Computed properties of SrCa3Pd4P4 (Pmm2)

This crystal was built from CaPtP (Pmc21) by replacing Pt by Pd, then replacing 25% of the Ca by Sr in an ordered pattern.

How was it computed?
We optimised the atoms and lattice with plane-wave r2SCAN, keeping the symmetry. For comparison we relaxed it with the hybrid HISS and PBEsol.

Computing times, on virtual CPUs of a shared AMD EPYC server
Method | k-points | One run
r2SCAN | 7×4×5 | 1.9 min on 1 CPU
PBEsol | 7×4×5 | 63 s on 1 CPU
HISS | 7×4×5 | 3.2 min on 6 CPUs
One run is the wall time to compute the 12-atom cell from scratch, at fixed geometry with those k-points, plus any analysis of its bands, orbitals and charges, which differs between methods.

The formation energy's elemental references include orthorhombic P. HISS tends to make a metal's bands too wide and its moments too large, so a GGA is often nearer to measurement. HISS is a doubly range-separated hybrid on PBE, with exact exchange only at middle range. The density of states is a broadened average over interpolated bands, and can be 20% or more from the value at the Fermi level itself. A review of the runs doubts the formation energy and shear modulus from HISS, as the cell's symmetry or starting geometry may have kept it from a lower structure.

Where are the atoms?
data_SrCa3Pd4P4
_symmetry_space_group_name_H-M 'Pmm2'
_symmetry_Int_Tables_number 25
_cell_length_a 4.227
_cell_length_b 8.175
_cell_length_c 7.09
_cell_angle_alpha 90
_cell_angle_beta 90
_cell_angle_gamma 90
loop_
_atom_site_label
_atom_site_fract_x
_atom_site_fract_y
_atom_site_fract_z
P1 0.5 0 0.7032
P2 0.5 0.2549 0.2103
P3 0.5 0.5 0.7104
Sr1 0 0 0.0401
Ca1 0 0.2499 0.5405
Ca2 0 0.5 0.0451
Pd1 0.5 0 0.373
Pd2 0.5 0.2521 0.8733
Pd3 0.5 0.5 0.3811

What does the calculation predict?
Property | r2SCAN | HISS | PBEsol
Formation energy (eV/atom) | −1.120 | n/a | −1.045
Volume per atom (Å³) | 20.42 | 20.42 | 19.90
Bulk modulus (GPa) | 85 | n/a | 86
Density of states within 0.4 eV of E_F (states/eV per atom) | 0.40 | 0.32 | 0.41
Shear modulus (GPa) | 35 | n/a | 35
Debye temperature from elasticity (K) | 318 | n/a | 315

It has no band gap in r2SCAN, and the states at the Fermi level are mainly P p and Pd d. It has none in HISS either.

What is known of its stability?
At 0 K, PBEsol finds no imaginary vibration at the zone centre.